Relaxed structures: Zr2CN

One point defect at a time was put into Zr2CN: C vacancy; N vacancy; O interstitial. The perfect cell has 28 atoms. Its lattice was held, and the atoms relaxed.

A neutral C vacancy in Zr2CN (R-3m), 28-atom cell, relaxed in PBEsol:
{"group": "R-3", "cell": {"a": 8.63, "c": 15.993}, "sites": [["C", "18f", 0.0488, 0.8085, 0.667], ["N", "3b", 0, 0, 0.5], ["N", "18f", 0.0463, 0.8075, 0.1668], ["Zr", "6c", 0, 0, 0.2513], ["Zr", "18f", 0.0468, 0.8088, 0.4154], ["Zr", "18f", 0.0469, 0.8004, 0.9136]]}

A neutral N vacancy in Zr2CN (R-3m), 28-atom cell, relaxed in PBEsol:
{"group": "R-3", "cell": {"a": 8.63, "c": 15.993}, "sites": [["C", "3a", 0, 0, 0], ["C", "18f", 0.047, 0.8083, 0.6666], ["N", "18f", 0.0473, 0.8088, 0.1669], ["Zr", "6c", 0, 0, 0.2501], ["Zr", "18f", 0.0458, 0.8083, 0.9166], ["Zr", "18f", 0.0471, 0.8015, 0.4142]]}

A neutral O interstitial in Zr2CN (R-3m), 28-atom cell, relaxed in PBEsol:
{"group": "R3", "cell": {"a": 8.63, "c": 15.993}, "sites": [["C", "3a", 0, 0, 0.0143], ["C", "9b", 0.0479, 0.8105, 0.6667], ["C", "9b", 0.145, 0.4294, 0.999], ["N", "3a", 0, 0, 0.4987], ["N", "9b", 0.0447, 0.8053, 0.1688], ["N", "9b", 0.1167, 0.3959, 0.4951], ["O", "3a", 0, 0, 0.875], ["Zr", "3a", 0, 0, 0.2505], ["Zr", "3a", 0, 0, 0.7476], ["Zr", "9b", 0.0486, 0.8076, 0.9177], ["Zr", "9b", 0.0497, 0.8118, 0.4163], ["Zr", "9b", 0.1418, 0.4299, 0.7496], ["Zr", "9b", 0.1437, 0.4288, 0.2497]]}
